Relaxed structures: Cs2KCdF6

In Cs2KCdF6, every K atom was replaced by Li, Na or Rb. Each began in the structure of Cs2KCdF6, and the atoms and the lattice relaxed within its symmetry.

Cs2KCdF6 (C2/m), relaxed in N12 (VASP):
{"group": "C2/m", "cell": {"a": 11.41, "b": 6.572, "c": 6.621, "beta": 125.33}, "sites": [["Cd", "2d", 0, 0.5, 0.5], ["Cs", "4i", 0.2493, 0, 0.7482], ["F", "4i", 0.2286, 0.5, 0.7634], ["F", "8j", 0.0182, 0.2701, 0.2904], ["K", "2a", 0, 0, 0]]}

Cs2KCdF6 (C2/m), relaxed in HISS (our DFT code):
{"group": "C2/m", "cell": {"a": 11.286, "b": 6.655, "c": 6.672, "beta": 126.11}, "sites": [["Cd", "2d", 0, 0.5, 0.5], ["Cs", "4i", 0.2499, 0, 0.7528], ["F", "4i", 0.221, 0.5, 0.6968], ["F", "8j", 0.0131, 0.2703, 0.7421], ["K", "2a", 0, 0, 0]]}

Cs2KCdF6 (C2/m), relaxed in HSE06 (our DFT code):
{"group": "C2/m", "cell": {"a": 11.49, "b": 6.634, "c": 6.657, "beta": 125.37}, "sites": [["Cd", "2d", 0, 0.5, 0.5], ["Cs", "4i", 0.2497, 0, 0.7493], ["F", "4i", 0.2272, 0.5, 0.7494], ["F", "8j", 0.0114, 0.2717, 0.284], ["K", "2a", 0, 0, 0]]}

Cs2LiCdF6 (I4/mmm), unstable to distortion according to a learned potential, relaxed in N12 (VASP):
{"group": "I4/mmm", "cell": {"a": 6.131, "c": 8.663}, "sites": [["Cd", "2b", 0, 0, 0.5], ["Cs", "4d", 0, 0.5, 0.25], ["F", "4e", 0, 0, 0.2478], ["F", "8h", 0.2482, 0.2482, 0], ["Li", "2a", 0, 0, 0]]}

Cs2LiCdF6 (I4/mmm), unstable to distortion according to a learned potential, relaxed in r2SCAN (our DFT code):
{"group": "I4/mmm", "cell": {"a": 6.141, "c": 8.683}, "sites": [["Cd", "2b", 0, 0, 0.5], ["Cs", "4d", 0, 0.5, 0.25], ["F", "4e", 0, 0, 0.2497], ["F", "8h", 0.2498, 0.2498, 0], ["Li", "2a", 0, 0, 0]]}

Cs2LiCdF6 (I4/mmm), unstable to distortion according to a learned potential, relaxed in HISS (our DFT code) (doubtful: it relaxed to a cell whose proportions differ from the given one's by over 8%):
{"group": "I4/mmm", "cell": {"a": 6.433, "c": 8.319}, "sites": [["Cd", "2b", 0, 0, 0.5], ["Cs", "4d", 0, 0.5, 0.25], ["F", "4e", 0, 0, 0.2226], ["F", "8h", 0.2263, 0.2263, 0.5], ["Li", "2a", 0, 0, 0]]}

Cs2LiCdF6 (I4/mmm), unstable to distortion according to a learned potential, relaxed in HSE06 (our DFT code) (doubtful: it relaxed to a cell whose proportions differ from the given one's by over 8%):
{"group": "I4/mmm", "cell": {"a": 6.496, "c": 8.356}, "sites": [["Cd", "2b", 0, 0, 0.5], ["Cs", "4d", 0, 0.5, 0.25], ["F", "4e", 0, 0, 0.2213], ["F", "8h", 0.2267, 0.2267, 0.5], ["Li", "2a", 0, 0, 0]]}

Cs2NaCdF6 (Fm-3m), relaxed in N12 (VASP):
{"group": "Fm-3m", "cell": {"a": 8.942}, "sites": [["Cd", "4b", 0, 0, 0.5], ["Cs", "8c", 0.25, 0.25, 0.25], ["F", "24e", 0, 0, 0.2592], ["Na", "4a", 0, 0, 0]]}

Cs2NaCdF6 (Fm-3m), relaxed in HISS (our DFT code):
{"group": "Fm-3m", "cell": {"a": 8.956}, "sites": [["Cd", "4b", 0, 0, 0.5], ["Cs", "8c", 0.25, 0.25, 0.25], ["F", "24e", 0, 0, 0.2616], ["Na", "4a", 0, 0, 0]]}

Cs2NaCdF6 (Fm-3m), relaxed in HSE06 (our DFT code):
{"group": "Fm-3m", "cell": {"a": 9.018}, "sites": [["Cd", "4b", 0, 0, 0.5], ["Cs", "8c", 0.25, 0.25, 0.25], ["F", "24e", 0, 0, 0.2613], ["Na", "4a", 0, 0, 0]]}

Cs2RbCdF6 (C2/m), relaxed in N12 (VASP):
{"group": "C2/m", "cell": {"a": 11.54, "b": 6.645, "c": 6.797, "beta": 124.81}, "sites": [["Cd", "2d", 0, 0.5, 0.5], ["Cs", "4i", 0.2458, 0, 0.7392], ["F", "4i", 0.2206, 0.5, 0.7861], ["F", "8j", 0.0376, 0.2723, 0.3184], ["Rb", "2a", 0, 0, 0]]}

Cs2RbCdF6 (C2/m), relaxed in r2SCAN (our DFT code):
{"group": "C2/m", "cell": {"a": 11.554, "b": 6.627, "c": 6.784, "beta": 125.16}, "sites": [["Cd", "2d", 0, 0.5, 0.5], ["Cs", "4i", 0.2472, 0, 0.745], ["F", "4i", 0.2222, 0.5, 0.775], ["F", "8j", 0.029, 0.2729, 0.309], ["Rb", "2a", 0, 0, 0]]}

Cs2RbCdF6 (C2/m), relaxed in HISS (our DFT code):
{"group": "C2/m", "cell": {"a": 11.46, "b": 6.748, "c": 6.848, "beta": 125.76}, "sites": [["Cd", "2d", 0, 0.5, 0.5], ["Cs", "4i", 0.2466, 0, 0.7346], ["F", "4i", 0.2125, 0.5, 0.7748], ["F", "8j", 0.0377, 0.2735, 0.318], ["Rb", "2a", 0, 0, 0]]}

Cs2RbCdF6 (C2/m), relaxed in HSE06 (our DFT code):
{"group": "C2/m", "cell": {"a": 11.558, "b": 6.787, "c": 6.89, "beta": 125.79}, "sites": [["Cd", "2d", 0, 0.5, 0.5], ["Cs", "4i", 0.2469, 0, 0.7359], ["F", "4i", 0.2132, 0.5, 0.7758], ["F", "8j", 0.0373, 0.2731, 0.317], ["Rb", "2a", 0, 0, 0]]}
